Hexagonal DyLuIr6B4 from first principles

This crystal was derived from DyIr3B2 (P6/mmm) by making a 1 + 1 superlattice of Dy and Lu (0001) planes (on the ordered crystal's own axes).

How was it computed?
We optimised the atoms and lattice with plane-wave PBEsol in VASP, keeping the symmetry. For comparison we relaxed it with the machine-learned potential PET-OMat-S.

Computing times, on virtual CPUs of a shared server
Method | k-points | One run
PBEsol (VASP) | 6×6×5 | 6.4 min on 16 CPUs
PET-OMat-S | n/a | under 1 s on 1 CPU
One run is the wall time to compute the 12-atom cell from scratch, at fixed geometry with those k-points, plus any analysis of its bands, orbitals and charges, which differs between methods.

The density of states is a broadened average over interpolated bands, and can be 20% or more from the value at the Fermi level itself. PBEsol: The 4f electrons are frozen in the core as in Lu3+, so there are no 4f levels or moments; without U the 4f levels lie too near the Fermi level. The spins were started parallel, and another order may lie lower.

Where are the atoms?
data_DyLuIr6B4
_symmetry_space_group_name_H-M 'P6/mmm'
_symmetry_Int_Tables_number 191
_cell_length_a 5.393
_cell_length_b 5.393
_cell_length_c 6.249
_cell_angle_alpha 90
_cell_angle_beta 90
_cell_angle_gamma 120
loop_
_atom_site_label
_atom_site_fract_x
_atom_site_fract_y
_atom_site_fract_z
B1 0.3333 0.6667 0
B2 0.3333 0.6667 0.5
Lu1 0 0 0
Dy1 0 0 0.5
Ir1 0 0.5 0.2485

What is known of its stability?
At 0 K, PET-OMat-S finds no imaginary vibration in a supercell of 48 atoms.

What does the calculation predict?
Formation energy (eV/atom): PBEsol gives −0.686, PET-OMat-S gives −0.687
Spin moment per atom (μB): PBEsol gives 0.40
Volume per atom (Å³): PBEsol gives 13.12, PET-OMat-S gives 13.45
Bulk modulus (GPa): PET-OMat-S gives 251
Density of states within 0.4 eV of E_F (states/eV per atom): PBEsol gives 0.74

It has no band gap in PBEsol, and the states at the Fermi level are mainly Dy f and Ir d.